Monoclinic Ba2MgAgAu4Zn4 from first principles

Ba2MgAgAu4Zn4 was modelled from BaMgAu2Zn2 (P-3m1) by replacing 50% of the Mg by In in an ordered pattern, then replacing In by Ag.

Method
The geometry is from r2SCAN (500 eV cutoff) under symmetry constraints. Values from the hybrid HSE06 and PBEsol follow a separate relaxation.

Computing times, on virtual CPUs of a shared AMD EPYC server
Method | k-points | One run
r2SCAN | 7×5×7 | 3.7 min on 2 CPUs
PBEsol | 7×5×7 | 2.4 min on 1 CPU
r2SCAN+rVV10 | 7×5×7 | 1.7 min on 2 CPUs
HISS | 7×5×7 | 93 s on 16 CPUs
HSE06 | 7×5×7 | 1.7 min on 16 CPUs
One run is the wall time to compute the 12-atom cell from scratch, at fixed geometry with those k-points, plus any analysis of its bands, orbitals and charges, which differs between methods.

HSE06 tends to make a metal's bands too wide and its moments too large, so a GGA is often nearer to measurement. The density of states is a broadened average over interpolated bands, and can be 20% or more from the value at the Fermi level itself. The k-mesh alone can make changes of about 3% in the density of states, so its trend here is hardly resolved.

Structure
The crystal is monoclinic (C2/m). Its primitive cell in fractional coordinates:
a, b, c = 4.505, 7.875, 8.804 Å; α, β, γ = 116.64°, 104.82°, 90°
Ag 0.75 0.75 0.5
Mg 0.25 0.25 0.5
Zn 0.6628 0.9933 0.3256
Zn 0.1671 0.5065 0.3343
Zn 0.3329 0.9935 0.6657
Zn 0.8372 0.5067 0.6744
Ba 0.9977 0.0009 0.9954
Ba 0.5023 0.4991 0.0046
Au 0.8434 0.1809 0.6868
Au 0.3471 0.676 0.6942
Au 0.1529 0.824 0.3058
Au 0.6566 0.3191 0.3132

Properties
Formation energy (eV/atom): r2SCAN gives −0.494, HSE06 gives −0.454, PBEsol gives −0.444
Volume per atom (Å³): r2SCAN gives 22.29, HSE06 gives 22.80, PBEsol gives 21.59
Bulk modulus (GPa): PBEsol gives 66
Density of states within 0.4 eV of E_F (states/eV per atom): r2SCAN gives 0.41, HSE06 gives 0.37, PBEsol gives 0.42
Shear modulus (GPa): PBEsol gives 24
Debye temperature from elasticity (K): PBEsol gives 193

It has no band gap in r2SCAN. It has none in HISS or HSE06 either.

Stability
At 0 K, r2SCAN finds no imaginary vibration at the zone centre.